Relaxed structures: RuNbO4

In RuNbO4, one O atom in 16 (next to 2 Nb and 1 Ru) was replaced by N, F or Cl. All runs used one cell of 24 atoms, in which the atoms and the lattice relaxed.

N substituting for O (next to 2 Nb and 1 Ru) in RuNbO4 (Cmmm), 1 in 16, relaxed in PBEsol (Quantum ESPRESSO):
{"group": "Imm2", "cell": {"a": 6.501, "b": 12.378, "c": 6.594}, "sites": [["N", "2b", 0, 0.5, 0.2994], ["Nb", "4d", 0, 0.1274, 0.5003], ["Nb", "4d", 0, 0.3807, 0.4963], ["O", "2a", 0, 0, 0.3067], ["O", "2a", 0, 0, 0.6949], ["O", "2b", 0, 0.5, 0.6968], ["O", "4d", 0, 0.2431, 0.6988], ["O", "4d", 0, 0.2482, 0.3039], ["O", "8e", 0.191, 0.3752, 0.9968], ["O", "8e", 0.192, 0.1261, 0.0015], ["Ru", "2a", 0, 0, 0.0021], ["Ru", "2b", 0, 0.5, 0.0096], ["Ru", "4d", 0, 0.2505, 0.9993]]}

F substituting for O (next to 2 Nb and 1 Ru) in RuNbO4 (Cmmm), 1 in 16, relaxed in PBEsol (Quantum ESPRESSO):
{"group": "Imm2", "cell": {"a": 6.434, "b": 12.491, "c": 6.635}, "sites": [["F", "2b", 0, 0.5, 0.3009], ["Nb", "4d", 0, 0.1178, 0.4889], ["Nb", "4d", 0, 0.3603, 0.5277], ["O", "2a", 0, 0, 0.2894], ["O", "2a", 0, 0, 0.692], ["O", "2b", 0, 0.5, 0.6809], ["O", "4d", 0, 0.2425, 0.7062], ["O", "4d", 0, 0.2585, 0.3065], ["O", "8e", 0.1935, 0.3717, 0.9916], ["O", "8e", 0.1957, 0.121, 0.005], ["Ru", "2a", 0, 0, 0.9906], ["Ru", "2b", 0, 0.5, 0.982], ["Ru", "4d", 0, 0.2472, 0.0097]]}

Cl substituting for O (next to 2 Nb and 1 Ru) in RuNbO4 (Cmmm), 1 in 16, relaxed in PBEsol (Quantum ESPRESSO):
{"group": "Imm2", "cell": {"a": 6.391, "b": 12.625, "c": 6.749}, "sites": [["Cl", "2b", 0, 0.5, 0.2809], ["Nb", "4d", 0, 0.115, 0.4945], ["Nb", "4d", 0, 0.3534, 0.5378], ["O", "2a", 0, 0, 0.2945], ["O", "2a", 0, 0, 0.6992], ["O", "2b", 0, 0.5, 0.659], ["O", "4d", 0, 0.2337, 0.7127], ["O", "4d", 0, 0.2591, 0.3122], ["O", "8e", 0.1928, 0.1225, 0.0193], ["O", "8e", 0.1942, 0.3707, 0.974], ["Ru", "2a", 0, 0, 0.0008], ["Ru", "2b", 0, 0.5, 0.9529], ["Ru", "4d", 0, 0.2472, 0.0126]]}
